Relaxed structures: YScAs2O8

One point defect at a time was put into YScAs2O8: O vacancy (site 2 of 2); As-on-Sc antisite; Y-on-Sc antisite. The perfect cell has 48 atoms. Its lattice was held, and the atoms relaxed.

YScAs2O8 (I-4m2), relaxed in r2SCAN+D3(BJ):
{"group": "I-4m2", "cell": {"a": 6.892, "c": 6.182}, "sites": [["As", "2b", 0, 0, 0.5], ["As", "2d", 0, 0.5, 0.75], ["O", "8i", 0, 0.1884, 0.3252], ["O", "8i", 0, 0.3201, 0.9331], ["Sc", "2c", 0, 0.5, 0.25], ["Y", "2a", 0, 0, 0]]}

A neutral O vacancy (site 2 of 2) in YScAs2O8 (I-4m2), 48-atom cell, relaxed in HSE06:
47
Lattice="-6.9196 0 -6.1797 -6.9196 0 6.1797 0 6.9196 6.1797" pbc="T T T"
O -8.187 0.013 -4.154
As -6.887 0.008 -3.09
O -6.889 1.309 -2.015
Sc -6.906 3.47 -1.53
O -9.093 3.488 -1.098
O -4.749 3.494 -1.037
O -11.619 0.029 -0.451
O -9.139 0.029 -0.451
O -4.675 0.046 -0.381
O -2.245 0.046 -0.381
Y -6.874 0.005 0
Y -0.046 0.005 0
O -6.945 2.227 0.432
O -6.937 4.698 0.42
O -10.379 2.193 1.057
O -3.46 2.224 1.119
Sc -3.46 0.026 1.419
Sc -10.379 0.134 1.415
As -6.928 3.469 1.559
O -5.652 0.013 2.025
O -5.594 6.868 2.004
O -12.597 3.459 2.698
O -8.162 3.459 2.698
O -5.678 3.488 2.681
O -1.242 3.488 2.681
As -6.952 0.008 3.09
Y -10.379 3.363 3.137
Y -3.46 3.397 3.104
O -10.379 1.03 3.446
O -3.46 1.225 3.472
O -10.379 5.625 3.511
O -6.95 1.309 4.164
O -6.881 5.634 4.178
Sc -6.933 3.47 4.65
As -3.46 6.612 4.586
As -10.379 6.893 4.588
O -9.09 3.494 5.142
O -4.746 3.488 5.082
As -10.379 3.52 6.228
As -3.46 3.503 6.173
O -6.894 2.227 6.612
O -6.902 4.698 6.6
O -10.379 4.807 7.345
O -3.46 4.754 7.281
As -6.912 3.469 7.739
O -8.245 6.868 8.184
O -6.958 5.634 10.358

A neutral O vacancy (site 2 of 2) in YScAs2O8 (I-4m2), 48-atom cell, relaxed in PBEsol:
47
Lattice="-6.9104 0 -6.1746 -6.9104 0 6.1746 0 6.9104 6.1746" pbc="T T T"
O -8.186 0.017 -4.167
As -6.877 0.009 -3.088
O -6.878 1.318 -1.997
Sc -6.898 3.467 -1.529
O -9.073 3.488 -1.113
O -4.751 3.494 -1.054
O -11.612 0.026 -0.439
O -9.119 0.026 -0.439
O -4.674 0.042 -0.366
O -2.236 0.042 -0.366
Y -6.865 0.005 -0.001
Y -0.045 0.005 -0.001
O -6.94 2.219 0.413
O -6.928 4.698 0.4
O -10.366 2.177 1.07
O -3.455 2.214 1.133
Sc -3.455 0.022 1.43
Sc -10.366 0.123 1.414
As -6.919 3.465 1.558
O -5.635 0.017 2.008
O -5.578 6.851 1.983
O -12.574 3.456 2.715
O -8.157 3.456 2.715
O -5.665 3.487 2.699
O -1.245 3.487 2.699
As -6.944 0.009 3.087
Y -10.366 3.348 3.135
Y -3.455 3.402 3.104
O -10.366 1.031 3.431
O -3.455 1.231 3.447
O -10.366 5.615 3.476
O -6.943 1.318 4.178
O -6.87 5.619 4.191
Sc -6.923 3.467 4.646
As -3.455 6.586 4.58
As -10.366 6.882 4.579
O -9.07 3.494 5.12
O -4.748 3.488 5.061
As -10.366 3.518 6.224
As -3.455 3.5 6.17
O -6.881 2.219 6.588
O -6.893 4.698 6.575
O -3.455 4.749 7.302
O -10.366 4.813 7.359
As -6.902 3.465 7.733
O -8.242 6.851 8.158
O -6.951 5.619 10.365

A neutral O vacancy (site 2 of 2) in YScAs2O8 (I-4m2), 48-atom cell, relaxed in r2SCAN:
47
Lattice="-6.9171 0 -6.1925 -6.9171 0 6.1925 0 6.9171 6.1925" pbc="T T T"
O -8.193 0.013 -4.165
As -6.888 0.008 -3.097
O -6.888 1.315 -2.02
Sc -6.904 3.469 -1.533
O -9.084 3.486 -1.098
O -4.753 3.493 -1.04
O -11.62 0.027 -0.453
O -9.131 0.027 -0.453
O -4.676 0.045 -0.386
O -2.241 0.045 -0.386
Y -6.873 0.005 -0.002
Y -0.044 0.005 -0.002
O -6.944 2.223 0.434
O -6.934 4.7 0.419
O -10.376 2.183 1.061
O -3.459 2.219 1.124
Sc -3.459 0.025 1.43
Sc -10.376 0.124 1.421
As -6.925 3.468 1.563
O -5.641 0.013 2.028
O -5.589 6.862 2.007
O -12.589 3.46 2.705
O -8.163 3.46 2.705
O -5.672 3.49 2.689
O -1.245 3.49 2.689
As -6.947 0.008 3.095
Y -10.376 3.357 3.144
Y -3.459 3.408 3.114
O -10.376 1.035 3.455
O -3.459 1.231 3.478
O -10.376 5.624 3.511
O -6.946 1.315 4.173
O -6.882 5.627 4.187
As -3.459 6.603 4.59
As -10.376 6.892 4.596
Sc -6.93 3.469 4.659
O -4.75 3.486 5.094
O -9.081 3.493 5.152
As -10.376 3.518 6.241
As -3.459 3.5 6.189
O -6.89 2.223 6.626
O -6.9 4.7 6.612
O -3.459 4.754 7.301
O -10.376 4.813 7.359
As -6.909 3.468 7.755
O -8.245 6.862 8.2
O -6.953 5.627 10.379

A neutral O vacancy (site 2 of 2) in YScAs2O8 (I-4m2), 48-atom cell, relaxed in r2SCAN+D3(BJ):
47
Lattice="-6.8924 0 -6.1824 -6.8924 0 6.1824 0 6.8924 6.1824" pbc="T T T"
O -8.171 0.015 -4.16
As -6.866 0.007 -3.093
O -6.866 1.314 -2.018
Sc -6.88 3.457 -1.53
O -9.048 3.476 -1.094
O -4.739 3.479 -1.037
O -11.582 0.027 -0.452
O -9.096 0.027 -0.452
O -4.662 0.042 -0.392
O -2.231 0.042 -0.392
Y -6.849 0.005 -0.003
Y -0.044 0.005 -0.003
O -6.92 2.212 0.434
O -6.91 4.686 0.418
O -10.339 2.173 1.06
O -3.446 2.208 1.126
Sc -3.446 0.025 1.43
Sc -10.339 0.119 1.42
As -6.901 3.457 1.561
O -5.614 0.015 2.023
O -5.568 6.833 2.004
O -12.541 3.447 2.701
O -8.136 3.447 2.701
O -5.649 3.481 2.685
O -1.243 3.481 2.685
As -6.919 0.007 3.089
Y -10.339 3.342 3.141
Y -3.446 3.406 3.112
O -10.339 1.03 3.448
O -3.446 1.233 3.473
O -10.339 5.602 3.504
O -6.919 1.314 4.164
O -6.862 5.603 4.179
As -3.446 6.572 4.578
As -10.339 6.869 4.588
Sc -6.905 3.457 4.652
O -9.045 3.479 5.145
O -4.736 3.476 5.088
As -10.339 3.504 6.233
As -3.446 3.488 6.181
O -6.865 2.212 6.616
O -6.875 4.686 6.601
O -3.446 4.741 7.292
O -10.339 4.8 7.347
As -6.884 3.457 7.743
O -8.217 6.833 8.187
O -6.923 5.603 10.362

A neutral As-on-Sc antisite in YScAs2O8 (I-4m2), 48-atom cell, relaxed in HSE06:
{"group": "Fmm2", "cell": {"a": 13.839, "b": 13.839, "c": 12.359}, "sites": [["As", "4a", 0, 0, 0.1224], ["As", "4a", 0, 0, 0.4052], ["As", "4a", 0, 0, 0.6311], ["As", "8b", 0.25, 0.25, 0.3747], ["As", "8c", 0, 0.246, 0.7485], ["As", "8d", 0.2495, 0, 0.5024], ["O", "8c", 0, 0.0863, 0.5312], ["O", "8c", 0, 0.0886, 0.0282], ["O", "8c", 0, 0.1505, 0.8334], ["O", "8c", 0, 0.1643, 0.3388], ["O", "8d", 0.0917, 0, 0.7157], ["O", "8d", 0.0957, 0, 0.2008], ["O", "8d", 0.1538, 0, 0.4159], ["O", "8d", 0.1592, 0, 0.9129], ["O", "16e", 0.093, 0.2463, 0.66], ["O", "16e", 0.1606, 0.2475, 0.9661], ["O", "16e", 0.2466, 0.0943, 0.5878], ["O", "16e", 0.248, 0.1606, 0.2834], ["Sc", "4a", 0, 0, 0.88], ["Sc", "8b", 0.25, 0.25, 0.1246], ["Y", "8c", 0, 0.2454, 0.9971], ["Y", "8d", 0.2456, 0, 0.2509]]}

A neutral As-on-Sc antisite in YScAs2O8 (I-4m2), 48-atom cell, relaxed in PBEsol:
{"group": "Fmm2", "cell": {"a": 13.821, "b": 13.821, "c": 12.349}, "sites": [["As", "4a", 0, 0, 0.1228], ["As", "4a", 0, 0, 0.3982], ["As", "4a", 0, 0, 0.63], ["As", "8b", 0.25, 0.25, 0.3746], ["As", "8c", 0, 0.2477, 0.7489], ["As", "8d", 0.2496, 0, 0.5016], ["O", "8c", 0, 0.088, 0.5311], ["O", "8c", 0, 0.0891, 0.0274], ["O", "8c", 0, 0.152, 0.8358], ["O", "8c", 0, 0.1613, 0.3404], ["O", "8d", 0.0915, 0, 0.718], ["O", "8d", 0.0952, 0, 0.2047], ["O", "8d", 0.1543, 0, 0.4124], ["O", "8d", 0.1578, 0, 0.9114], ["O", "16e", 0.0937, 0.2478, 0.6593], ["O", "16e", 0.1602, 0.248, 0.9677], ["O", "16e", 0.2466, 0.0947, 0.5888], ["O", "16e", 0.2487, 0.1602, 0.2817], ["Sc", "4a", 0, 0, 0.8788], ["Sc", "8b", 0.25, 0.25, 0.1246], ["Y", "8c", 0, 0.2464, 0.9979], ["Y", "8d", 0.247, 0, 0.2503]]}

A neutral As-on-Sc antisite in YScAs2O8 (I-4m2), 48-atom cell, relaxed in r2SCAN:
{"group": "Fmm2", "cell": {"a": 13.834, "b": 13.834, "c": 12.385}, "sites": [["As", "4a", 0, 0, 0.1226], ["As", "4a", 0, 0, 0.404], ["As", "4a", 0, 0, 0.631], ["As", "8b", 0.25, 0.25, 0.3746], ["As", "8c", 0, 0.2464, 0.7485], ["As", "8d", 0.2497, 0, 0.5023], ["O", "8c", 0, 0.0869, 0.5314], ["O", "8c", 0, 0.089, 0.0285], ["O", "8c", 0, 0.1506, 0.8338], ["O", "8c", 0, 0.1633, 0.3387], ["O", "8d", 0.0918, 0, 0.7161], ["O", "8d", 0.0957, 0, 0.2014], ["O", "8d", 0.1539, 0, 0.4151], ["O", "8d", 0.1584, 0, 0.9128], ["O", "16e", 0.0934, 0.2464, 0.66], ["O", "16e", 0.1604, 0.2475, 0.9662], ["O", "16e", 0.2465, 0.0947, 0.5878], ["O", "16e", 0.2481, 0.1603, 0.2832], ["Sc", "4a", 0, 0, 0.8799], ["Sc", "8b", 0.25, 0.25, 0.1246], ["Y", "8c", 0, 0.2458, 0.9972], ["Y", "8d", 0.246, 0, 0.2508]]}

A neutral As-on-Sc antisite in YScAs2O8 (I-4m2), 48-atom cell, relaxed in r2SCAN+D3(BJ):
{"group": "Fmm2", "cell": {"a": 13.785, "b": 13.785, "c": 12.365}, "sites": [["As", "4a", 0, 0, 0.1227], ["As", "4a", 0, 0, 0.4028], ["As", "4a", 0, 0, 0.6307], ["As", "8b", 0.25, 0.25, 0.3746], ["As", "8c", 0, 0.2468, 0.7486], ["As", "8d", 0.2497, 0, 0.5021], ["O", "8c", 0, 0.0872, 0.5314], ["O", "8c", 0, 0.0892, 0.0286], ["O", "8c", 0, 0.1508, 0.834], ["O", "8c", 0, 0.1625, 0.3387], ["O", "8d", 0.0919, 0, 0.7161], ["O", "8d", 0.0958, 0, 0.2019], ["O", "8d", 0.1539, 0, 0.4148], ["O", "8d", 0.158, 0, 0.9129], ["O", "16e", 0.0937, 0.2466, 0.6601], ["O", "16e", 0.1602, 0.2476, 0.9662], ["O", "16e", 0.2465, 0.0949, 0.5877], ["O", "16e", 0.2482, 0.1601, 0.2832], ["Sc", "4a", 0, 0, 0.8797], ["Sc", "8b", 0.25, 0.25, 0.1246], ["Y", "8c", 0, 0.2461, 0.9974], ["Y", "8d", 0.2463, 0, 0.2508]]}

A neutral Y-on-Sc antisite in YScAs2O8 (I-4m2), 48-atom cell, relaxed in HSE06:
{"group": "I-42m", "cell": {"a": 9.786, "c": 12.359}, "sites": [["As", "4c", 0, 0.5, 0], ["As", "4e", 0, 0, 0.2473], ["As", "8i", 0.246, 0.246, 0.1264], ["O", "8i", 0.09, 0.09, 0.8429], ["O", "8i", 0.0913, 0.0913, 0.336], ["O", "8i", 0.1532, 0.1532, 0.0388], ["O", "8i", 0.1618, 0.1618, 0.5384], ["O", "16j", 0.0895, 0.4105, 0.9086], ["O", "16j", 0.1549, 0.3424, 0.2131], ["Sc", "2a", 0, 0, 0], ["Sc", "4d", 0, 0.5, 0.25], ["Y", "2b", 0, 0, 0.5], ["Y", "8i", 0.2489, 0.2489, 0.8755]]}

A neutral Y-on-Sc antisite in YScAs2O8 (I-4m2), 48-atom cell, relaxed in PBEsol:
{"group": "I-42m", "cell": {"a": 9.773, "c": 12.349}, "sites": [["As", "4c", 0, 0.5, 0], ["As", "4e", 0, 0, 0.2472], ["As", "8i", 0.246, 0.246, 0.1265], ["O", "8i", 0.0904, 0.0904, 0.8444], ["O", "8i", 0.0918, 0.0918, 0.3372], ["O", "8i", 0.1527, 0.1527, 0.0372], ["O", "8i", 0.1611, 0.1611, 0.5372], ["O", "16j", 0.0899, 0.4101, 0.9071], ["O", "16j", 0.1545, 0.3433, 0.2145], ["Sc", "2a", 0, 0, 0], ["Sc", "4d", 0, 0.5, 0.25], ["Y", "2b", 0, 0, 0.5], ["Y", "8i", 0.249, 0.249, 0.8756]]}

A neutral Y-on-Sc antisite in YScAs2O8 (I-4m2), 48-atom cell, relaxed in r2SCAN:
{"group": "I-42m", "cell": {"a": 9.782, "c": 12.385}, "sites": [["As", "4c", 0, 0.5, 0], ["As", "4e", 0, 0, 0.2473], ["As", "8i", 0.2458, 0.2458, 0.1265], ["O", "8i", 0.0902, 0.0902, 0.8429], ["O", "8i", 0.0916, 0.0916, 0.336], ["O", "8i", 0.1528, 0.1528, 0.0386], ["O", "8i", 0.1615, 0.1615, 0.5385], ["O", "16j", 0.0897, 0.4102, 0.9086], ["O", "16j", 0.1545, 0.3428, 0.2132], ["Sc", "2a", 0, 0, 0], ["Sc", "4d", 0, 0.5, 0.25], ["Y", "2b", 0, 0, 0.5], ["Y", "8i", 0.249, 0.249, 0.8756]]}

A neutral Y-on-Sc antisite in YScAs2O8 (I-4m2), 48-atom cell, relaxed in r2SCAN+D3(BJ):
{"group": "I-42m", "cell": {"a": 9.747, "c": 12.365}, "sites": [["As", "4c", 0, 0.5, 0], ["As", "4e", 0, 0, 0.2473], ["As", "8i", 0.2458, 0.2458, 0.1266], ["O", "8i", 0.0904, 0.0904, 0.8429], ["O", "8i", 0.0918, 0.0918, 0.336], ["O", "8i", 0.1526, 0.1526, 0.0386], ["O", "8i", 0.1613, 0.1613, 0.5386], ["O", "16j", 0.0899, 0.41, 0.9086], ["O", "16j", 0.1542, 0.3431, 0.2132], ["Sc", "2a", 0, 0, 0], ["Sc", "4d", 0, 0.5, 0.25], ["Y", "2b", 0, 0, 0.5], ["Y", "8i", 0.249, 0.249, 0.8756]]}
